Computed properties of RuGa2 (I4/mmm)

This crystal was derived from RuAl2 (I4/mmm) by replacing Al by Ga.

Method
r2SCAN: meta-GGA DFT (VASP), gave the structure
PET-OMAD-S: machine-learned potential, relaxed for itself
GAM: plane-wave DFT (VASP), relaxed for itself

Computing times, on virtual CPUs of a shared Intel Xeon server
Method | k-points | One run
r2SCAN (VASP) | 12×12×12 | not given
GAM (VASP) | 12×12×12 | not given
TPSS (VASP) | 12×12×12 | not given
HSE06 (VASP) | 5×5×5 | not given
PET-OMAD-S | n/a | under 1 s on 1 CPU
PBEsol+DMFT (w2dynamics) | 20×20×20 | 5.6 min on 8 CPUs
One run is the wall time to compute the 3-atom cell from scratch, at fixed geometry with those k-points, plus any analysis of its bands, orbitals and charges, which differs between methods. Semilocal runs correct the energies, forces and stresses of HSE06 (VASP) for a coarse k-mesh, and a single run's time leaves them out. DMFT's k-points and times are for primitive cells, which can have fewer atoms, and one run covers its bands and all the iterations of its loop.

The thermal expansion is from quasi-harmonic theory to first order, for the perfect crystal. Against 74 measured crystals, r2SCAN's mean coefficient was typically 10% off, and one time in ten 30% or more. PBEsol's was no worse, at 9% and 21%. The phonons were computed in supercells, with k-meshes of their own. The learned potential's expansion is only a rough guide: typically 10% off PBEsol's, and at times a third or more. Against 8 measured crystals, r2SCAN and PBEsol were typically about a fifth too low across the c axis, and a tenth off along it. The c axis is each cell's own axis of highest symmetry. GAM is a nonseparable gradient functional of the Minnesota family, made for molecules, including those with transition metals.

Structure
The crystal is tetragonal (I4/mmm). Its primitive cell in extended XYZ format, in Å:
3
Lattice="0 -3.1861 0 -3.1861 0 0 1.593 -1.593 -4.1331" pbc="T T T"
Ga -1.593 -1.593 -1.351
Ga 0 -3.186 -2.782
Ru 0 0 0

Properties
Formation energy (eV/atom): r2SCAN gives −0.367, PET-OMAD-S gives −0.373, GAM gives −0.655
Volume per atom (Å³): r2SCAN gives 13.99, PET-OMAD-S gives 13.82, GAM gives 14.22
Mean linear thermal expansion coefficient at 300 K (10⁻⁶/K): r2SCAN gives 10.07, PET-OMAD-S gives 11.71
Thermal expansion coefficient across the c axis at 300 K (10⁻⁶/K): r2SCAN gives 8.99, PET-OMAD-S gives 6.35

It has no band gap in r2SCAN. Dynamical mean-field theory (PBEsol+DMFT in w2dynamics; U = 4.7 eV and J = 0.62 eV on Ru d) describes the paramagnet at 600 K. Such results depend on U and J. The paramagnet is a Fermi liquid. It has a mass enhancement of 1.1 and no large unscreened d moment.

Experiment
A sample of this composition has been made, with a cell that fits Fddd (Takagiwa et al., 2010).

Stability
At 0 K, r2SCAN finds no imaginary vibration at the zone centre.